Relaxed structures: PtNiGeSi

Films of PtNiGeSi with (100) faces were cut to different thicknesses. Each has the bulk's composition, and bare surfaces. Indices refer to the conventional cell of the ordered crystal (Pmn21). The in-plane lattice was held at the bulk's, and all atoms relaxed.

The (100) surface of PtNiGeSi (Pmn21), 3.5 Å film, relaxed in PBEsol (Quantum ESPRESSO):
8
Lattice="5.5041 0 0 0 5.8249 0 0 0 14.757" pbc="T T F"
Ge 2.752 5.824 5.915
Si 0 2.913 6.206
Pt 1.397 1.456 7.378
Ni 4.126 1.456 7.378
Ni 1.378 4.369 7.379
Pt 4.107 4.369 7.379
Si 0 0.001 8.551
Ge 2.752 2.912 8.842

The (100) surface of PtNiGeSi (Pmn21), 5.3 Å film, relaxed in PBEsol (Quantum ESPRESSO):
12
Lattice="5.5041 0 0 0 5.8249 0 0 0 16.5141" pbc="T T F"
Ge 3.187 5.505 6.458
Pt 1.206 1.087 6.574
Si 0.377 3.31 6.675
Ni 4.133 1.791 6.858
Si 5.187 0.409 8.257
Ge 2.362 2.431 8.257
Pt 4.178 4.055 8.257
Ni 1.388 4.671 8.257
Ni 4.133 1.791 9.656
Si 0.377 3.31 9.839
Pt 1.206 1.087 9.94
Ge 3.187 5.505 10.056
